Monoclinic Li6Hf2Se7 from first principles

Li6Hf2Se7 was built from Li6Hf2O7 (C2/c) by replacing O by Se.

Method
The geometry is from PBE (VASP, 520 eV cutoff) under symmetry constraints. Single-point runs followed with the hybrid HSE06@PBE (GPAW) and r2SCAN+rVV10 (VASP). Values from the machine-learned potential SevenNet-0 follow a separate relaxation.

Computing times, on virtual CPUs of a shared server
Method | k-points | One run
PBE (VASP) | 3×3×2 | not given
r2SCAN+rVV10 (VASP) | 3×3×2 | not given
HSE06@PBE (GPAW) | 2×2×1 | 1.8 min on 16 CPUs
SevenNet-0 | n/a | under 1 s on 1 CPU
One run is the wall time to compute the 30-atom cell from scratch, at fixed geometry with those k-points, plus any analysis of its bands, orbitals and charges, which differs between methods.

Properties
Property | Method and value
Band gap (eV) | PBE gives 1.56, HSE06@PBE gives 2.52, r2SCAN+rVV10 gives 1.89
Formation energy (eV/atom) | PBE gives −1.269, SevenNet-0 gives −1.274
Volume per atom (Å³) | PBE gives 21.61, SevenNet-0 gives 21.55
Bulk modulus (GPa) | SevenNet-0 gives 37
Harmonic-mean electron mass (m_e) | PBE gives 1.251

In PBE the gap is direct; the valence edge is mainly Se p; the conduction edge is mainly Hf d.

Stability
At 0 K, SevenNet-0 finds no imaginary vibration at the zone centre.

Structure
Monoclinic, C2/c (No. 15), with a = 13.402 Å, b = 7.655 Å, c = 12.885 Å, β = 101.2°
Li 8f (0.2868, 0.369, 0.1106), 8f (0.0712, 0.143, 0.1085), 8f (0.0748, 0.583, 0.1131)
Se 8f (0.2451, 0.108, 0.2525), 8f (0.1321, 0.133, 0.5014), 8f (0.3838, 0.133, 0.0266), 4e (0, 0.337, 1/4)
Hf 8f (0.1856, 0.384, 0.3736)

Li has 5 Se at 2.58 to 2.89 Å; Hf has 6 Se at 2.57 to 2.83 Å.